Relaxed structures: MoSe2

In a sheet of MoSe2, a fraction x of the Se atoms was replaced by S. Every composition used one cell of 9 atoms with 6 of these sites, and the atoms and the in-plane lattice relaxed.

A sheet of Mo3Se4S2, relaxed in PBE (VASP):
9
Lattice="0 5.6657 0 -4.9066 -2.8328 0 0 0 16.2855" pbc="T T F"
Se 0 1.889 6.421
Se -3.271 1.889 6.465
S -1.636 -0.944 6.635
Mo -3.271 -1.865 8.143
Mo -1.615 0.932 8.143
Mo -0.021 3.765 8.143
S 0 1.889 9.65
Se -3.271 1.889 9.821
Se -1.636 -0.944 9.864

A sheet of Mo3Se2S4, relaxed in PBE (VASP):
9
Lattice="0 5.5859 0 -4.8375 -2.7929 0 0 0 16.2239" pbc="T T F"
Se -3.225 1.862 6.384
S -1.613 -0.931 6.595
S 0 1.862 6.558
Mo -3.241 -1.853 8.112
Mo -1.596 0.94 8.112
Mo 0 3.705 8.112
S -3.225 1.862 9.629
S 0 1.862 9.666
Se -1.613 -0.931 9.84

A sheet of Mo3SeS5, relaxed in PBE (VASP):
9
Lattice="0 5.5497 0 -4.8062 -2.7749 0 0 0 16.193" pbc="T T F"
Se -3.204 1.85 6.39
S -1.602 -0.925 6.563
S 0 1.85 6.563
Mo -3.204 -1.832 8.116
Mo -1.586 0.916 8.116
Mo -0.016 3.691 8.116
S -3.204 1.85 9.644
S -1.602 -0.925 9.68
S 0 1.85 9.68
